Relaxed structures: CsAgS3

Films of CsAgS3 were cut with (001), (010), (100) or (110) faces. Each has the bulk's composition, and bare surfaces. Indices refer to the conventional cell of the ordered crystal (C2/c). The in-plane lattice was held at the bulk's, and all atoms relaxed.

CsAgS3 (C2/c), relaxed in r2SCAN+D3(BJ):
{"group": "C2/c", "cell": {"a": 6.078, "b": 13.124, "c": 7.478, "beta": 113.5}, "sites": [["Ag", "4e", 0, 0.3037, 0.75], ["Cs", "4e", 0, 0.4066, 0.25], ["S", "4e", 0, 0.0687, 0.25], ["S", "8f", 0.0871, 0.1615, 0.0598]]}

The (001) surface of CsAgS3 (C2/c), 10.3 Å film, relaxed in r2SCAN:
15
Lattice="6.1453 0 0 -3.0727 6.66 0 0 0 22.4411" pbc="T T F"
S 2.783 1.181 6.434
Ag 0.846 0.845 7.739
Cs 0.771 4.574 7.713
S 3.828 2.334 7.804
S 5.019 1.091 9.013
S -1.762 5.483 9.923
Cs 2.423 2.044 11.221
S -0.65 4.267 11.221
Ag 2.423 5.916 11.221
S 0.462 5.483 12.518
S -0.174 1.091 13.428
S 1.017 2.334 14.637
Ag 3.999 0.845 14.702
Cs -2.071 4.574 14.728
S 2.062 1.181 16.008

The (001) surface of CsAgS3 (C2/c), 10.3 Å film, relaxed in PBEsol:
15
Lattice="6.0833 0 0 -3.0416 6.4495 0 0 0 22.4411" pbc="T T F"
S 2.723 1.139 6.505
Ag 0.834 0.786 7.829
Cs 0.731 4.42 7.777
S 3.771 2.29 7.877
S 4.967 1.041 9.089
S -1.76 5.325 9.915
Cs 2.398 1.999 11.221
S -0.643 4.104 11.221
Ag 2.398 5.771 11.221
S 0.473 5.325 12.526
S -0.171 1.041 13.352
Ag 3.963 0.786 14.613
S 1.025 2.29 14.565
Cs -2.018 4.42 14.664
S 2.073 1.139 15.936

The (001) surface of CsAgS3 (C2/c), 10.3 Å film, relaxed in r2SCAN+D3(BJ):
15
Lattice="6.0907 0 0 -3.0453 6.5477 0 0 0 22.4411" pbc="T T F"
S 2.792 1.16 6.448
Cs 0.808 4.482 7.733
Ag 0.869 0.805 7.771
S 3.812 2.324 7.826
S 4.996 1.094 9.051
S -1.74 5.376 9.914
Cs 2.401 2.033 11.221
S -0.644 4.158 11.221
Ag 2.401 5.836 11.221
S 0.451 5.376 12.527
S -0.194 1.094 13.39
S 0.99 2.324 14.615
Ag 3.933 0.805 14.67
Cs 3.994 4.482 14.708
S 2.011 1.16 15.994

The (010) surface of CsAgS3 (C2/c), 12.9 Å film, relaxed in r2SCAN:
20
Lattice="7.6115 0.0246 0 -2.4441 5.6384 0 0 0 24.5644" pbc="T T F"
Ag 4.487 2.838 6.494
S 6.436 1.554 6.732
S 2.537 4.122 6.732
Cs 1.903 0.006 7.653
S 5.709 0.018 7.94
S 0.681 2.825 9.908
Cs 4.487 2.838 10.227
S -0.063 1.284 11.121
S 1.425 4.367 11.121
Ag 1.903 0.006 11.535
Ag 5.709 0.018 13.029
S 3.742 1.297 13.443
S 5.231 4.379 13.443
Cs 0.681 2.825 14.337
S 4.487 2.838 14.657
S 1.903 0.006 16.625
Cs 5.709 0.018 16.911
S 2.631 1.541 17.832
S -1.269 4.109 17.832
Ag 0.681 2.825 18.07

The (010) surface of CsAgS3 (C2/c), 12.9 Å film, relaxed in PBEsol:
20
Lattice="7.4471 -0.0001 0 -2.4095 5.5857 0 0 0 24.5644" pbc="T T F"
Ag 4.381 2.793 6.676
S 6.313 1.533 6.908
S 2.448 4.053 6.908
Cs 1.862 0 7.808
S 5.585 0 8.12
S 0.657 2.793 9.943
Cs 4.381 2.793 10.296
S -0.091 1.244 11.162
S 1.405 4.342 11.162
Ag 1.862 0 11.602
Ag 5.585 0 12.962
S 3.632 1.243 13.402
S 5.129 4.342 13.402
Cs 0.657 2.793 14.269
S 4.381 2.793 14.621
S 1.862 0 16.444
Cs 5.585 0 16.757
S 2.589 1.533 17.656
S -1.275 4.053 17.656
Ag 0.657 2.793 17.888

The (010) surface of CsAgS3 (C2/c), 12.9 Å film, relaxed in r2SCAN+D3(BJ):
20
Lattice="7.5188 -0.0339 0 -2.4575 5.5732 0 0 0 24.5644" pbc="T T F"
Ag 4.41 2.761 6.552
S 6.374 1.505 6.801
S 2.447 4.018 6.801
Cs 1.88 -0.008 7.721
S 5.639 -0.025 8.009
S 0.651 2.778 9.895
Cs 4.41 2.761 10.246
S -0.095 1.243 11.113
S 1.397 4.313 11.113
Ag 1.88 -0.008 11.562
Ag 5.639 -0.025 13.003
S 3.664 1.226 13.451
S 5.156 4.296 13.451
Cs 0.651 2.778 14.318
S 4.41 2.761 14.669
S 1.88 -0.008 16.555
Cs 5.639 -0.025 16.844
S 2.614 1.522 17.763
S -1.312 4.034 17.763
Ag 0.651 2.778 18.013

The (100) surface of CsAgS3 (C2/c), 11.2 Å film, relaxed in r2SCAN:
40
Lattice="13.3199 0 0 0 7.6115 0 0 0 23.8746" pbc="T T F"
S 11.989 1.896 6.742
S 1.331 5.701 6.742
Ag 0.179 3.69 7.123
Ag 13.141 7.496 7.123
Cs 8.725 0.431 7.491
Cs 4.595 4.237 7.491
S 5.091 0.711 7.575
S 8.229 4.516 7.575
S 1.025 2.499 9.121
S 12.295 6.305 9.121
S 5.465 1.097 9.554
S 7.855 4.903 9.554
Cs 10.967 3.221 10.008
Cs 2.353 7.027 10.008
S 2.23 3.398 10.449
S 11.09 7.204 10.449
Ag 7.121 2.81 10.451
Ag 6.199 6.615 10.451
S 7.821 0.979 11.909
S 5.499 4.785 11.909
S 12.159 0.476 11.966
S 1.161 4.281 11.966
S 8.89 1.863 13.426
Ag 0.461 2.451 13.424
S 4.43 5.668 13.426
Ag 12.859 6.257 13.424
Cs 4.307 2.04 13.867
Cs 9.013 5.846 13.867
S 1.195 0.358 14.321
S 12.125 4.163 14.321
S 7.685 2.762 14.754
S 5.635 6.567 14.754
S 1.569 0.744 16.3
S 11.751 4.55 16.3
Cs 11.254 1.024 16.383
Cs 2.065 4.83 16.383
Ag 6.839 1.571 16.752
Ag 6.481 5.377 16.752
S 5.329 3.365 17.133
S 7.991 7.171 17.133

The (100) surface of CsAgS3 (C2/c), 11.2 Å film, relaxed in PBEsol:
40
Lattice="12.899 0 0 0 7.4471 0 0 0 23.8746" pbc="T T F"
S 11.568 2.082 6.764
S 1.331 5.805 6.764
Ag 12.715 0.107 7.173
Ag 0.184 3.83 7.173
Cs 8.416 0.621 7.603
Cs 4.483 4.345 7.603
S 4.877 0.858 7.707
S 8.022 4.581 7.707
S 1.046 2.496 9.027
S 11.853 6.219 9.027
S 5.238 1.271 9.68
S 7.661 4.994 9.68
Cs 10.703 3.2 10.118
Cs 2.196 6.923 10.118
S 2.27 3.347 10.387
S 10.629 7.071 10.387
Ag 6.895 2.946 10.593
Ag 6.004 6.67 10.593
S 7.641 1.043 11.876
S 5.258 4.767 11.876
S 11.708 0.38 11.999
S 1.191 4.104 11.999
Ag 0.445 2.201 13.282
Ag 12.454 5.924 13.282
S 8.719 1.8 13.488
S 4.18 5.523 13.488
Cs 4.253 1.947 13.757
Cs 8.646 5.671 13.757
S 1.212 0.153 14.195
S 11.687 3.876 14.195
S 7.496 2.651 14.848
S 5.403 6.375 14.848
S 1.573 0.566 16.168
S 11.326 4.289 16.168
Cs 10.932 0.803 16.272
Cs 1.967 4.526 16.272
Ag 6.633 1.317 16.702
Ag 6.266 5.041 16.702
S 5.119 3.066 17.111
S 7.78 6.789 17.111

The (100) surface of CsAgS3 (C2/c), 11.2 Å film, relaxed in r2SCAN+D3(BJ):
40
Lattice="13.0953 0 0 0 7.519 0 0 0 23.8746" pbc="T T F"
S 11.737 2.036 6.822
S 1.359 5.796 6.822
Ag 12.931 0.051 7.198
Ag 0.164 3.811 7.198
Cs 8.528 0.665 7.598
Cs 4.567 4.425 7.598
S 4.877 0.875 7.715
S 8.218 4.635 7.715
S 1.057 2.495 9.083
S 12.038 6.254 9.083
S 5.291 1.291 9.676
S 7.804 5.05 9.676
Cs 10.85 3.243 10.228
Cs 2.245 7.002 10.228
S 2.294 3.362 10.401
S 10.801 7.121 10.401
Ag 7.009 2.966 10.543
Ag 6.086 6.726 10.543
S 7.788 1.067 11.875
S 5.307 4.826 11.875
S 11.855 0.371 12
S 1.241 4.13 12
Ag 0.461 2.231 13.331
Ag 12.634 5.99 13.331
S 8.842 1.835 13.474
S 4.254 5.595 13.474
Cs 4.303 1.954 13.647
Cs 8.793 5.713 13.647
S 1.257 0.146 14.198
S 11.839 3.906 14.198
S 7.605 2.702 14.791
S 5.491 6.462 14.791
S 1.67 0.562 16.16
S 11.425 4.322 16.16
Cs 11.115 0.772 16.276
Cs 1.98 4.532 16.276
Ag 6.712 1.386 16.677
Ag 6.383 5.146 16.677
S 5.189 3.161 17.053
S 7.906 6.92 17.053
